Tetragonal NdNi2Sb2 from first principles

The starting structure is Materials Project mp-976380.

VASP relaxed the atoms and the lattice in PBE, with PBE PAW potentials (Ni_pv, Sb, Nd_3), a 520 eV cutoff, Gaussian smearing of 0.1 eV and 6×6×3 k-points along the computed cell's own vectors. The spins are collinear and spin–orbit coupling is left out, so no moment has an orbital part. An atom's moment is the part within a sphere round it, so the atoms' moments needn't add up to the cell's.

Computing times, on virtual CPUs of a shared Intel Xeon server
Method | k-points | Work | Runs | Total CPU time
PBE (VASP) | 6×6×3 | 1 cell of 10 atoms, relaxed | 5 | 3.1 h
A total includes any relaxation, mostly from another method's geometry, and further runs for band edges, spin states, other properties or references, whose cells and meshes can differ.

The 4f electrons of Nd are frozen in the core, as in Nd³⁺, so no computed moment includes theirs. By Hund's rules the free ion has 3.27 μB, from spin and orbit together, and a crystal's field can lower that. The PBE formation energy is against the pure elements, each relaxed by the same method, and has no fitted corrections. In a test on known compounds, such values lay typically 0.05 eV per atom from measured enthalpies, and over 0.18 in one case of ten. It doesn't show whether the crystal is stable against other compounds.

The crystal is tetragonal (P4/nmm). Its 10-atom cell in JSON:
{"lattice_angstrom": [[4.4746, 0.0, 0.0], [0.0, 4.4746, 0.0], [0.0, 0.0, 10.0103]], "species": ["Ni", "Ni", "Ni", "Ni", "Sb", "Sb", "Sb", "Sb", "Nd", "Nd"], "fractional": [[0.0, 0.5, 0.3759], [0.5, 0.0, 0.6241], [0.5, 0.5, 0.0], [0.0, 0.0, 0.0], [0.0, 0.5, 0.1259], [0.5, 0.0, 0.8741], [0.5, 0.5, 0.5], [0.0, 0.0, 0.5], [0.0, 0.5, 0.7611], [0.5, 0.0, 0.2389]]}

Spin moments in μB, without the 4f electrons of Nd, in the same order of atoms:
PBE: 0.00 0.00 0.00 0.00 0.00 0.00 0.00 0.00 0.00 0.00

Property | Method and value
Net spin moment of the 10-atom cell, without the 4f electrons of Nd | PBE gives 0.00 μB
Formation energy | PBE gives −0.638 eV/atom
Volume | PBE gives 20.04 Å³ per atom

In PBE the state given has no atom with a moment of 0.1 μB or more, and no gap or one of under 0.1 eV. Its spins started with sizes of 1.5 μB on Ni. The crystal was first relaxed from a start with parallel spins, and two other patterns of signs were then tried at that geometry. Both ended with much the same moments as the first. An order that wasn't tried may lie lower. The relaxation kept the symmetry of the atoms and their starting spins. Any distortions of under 0.02 Å were then averaged out.